Orthorhombic Nb2WRuN3 from first principles

The starting structure is that of Nb4N3 (I4/mmm), with 1/4 of the Nb replaced by W and 1/4 of the Nb replaced by Ru in one ordered arrangement.

Quantum ESPRESSO relaxed the cell in PBEsol, with GBRV 1.5 ultrasoft PBEsol pseudopotentials, cutoffs of 50 Ry for the orbitals and 400 Ry for the density, and Gaussian smearing of 0.1 eV. A copy was also relaxed with the machine-learned potential PET-MAD-S 1.6.

Computing times, on virtual CPUs of a shared server
Method | k-points | One run
PBEsol (Quantum ESPRESSO) | 11×11×11 | 4.1 min on 8 CPUs
PET-MAD-S 1.6 | n/a | under 1 s on 1 CPU
One run is the wall time to compute the 7-atom cell from scratch, at fixed geometry with those k-points, plus any analysis of its bands, orbitals and charges, which differs between methods.

The density of states is a broadened average over interpolated bands, and can be 20% or more from the value at the Fermi level itself.

data_Nb2WRuN3
_symmetry_space_group_name_H-M 'Imm2'
_symmetry_Int_Tables_number 44
_cell_length_a 4.218
_cell_length_b 4.252
_cell_length_c 8.686
_cell_angle_alpha 90
_cell_angle_beta 90
_cell_angle_gamma 90
loop_
_atom_site_label
_atom_site_fract_x
_atom_site_fract_y
_atom_site_fract_z
N1 0.5 0 0.2753
N2 0 0.5 0.265
N3 0 0 0.9786
Nb1 0 0 0.2305
Nb2 0.5 0 0.0107
Ru1 0 0.5 0.0141
W1 0 0 0.7257

Property | PBEsol | PET-MAD-S 1.6
Formation energy (eV/atom) | −0.585 | −0.553
Volume per atom (Å³) | 11.13 | 11.36
Density of states at E_F (states/eV per atom) | 0.65 | n/a

It has no band gap in PBEsol, and the states at the Fermi level are mainly Nb d, Ru d and W d.

At 0 K, PET-MAD-S 1.6 finds it unstable, with imaginary vibration at the zone centre (down to 72i cm⁻¹).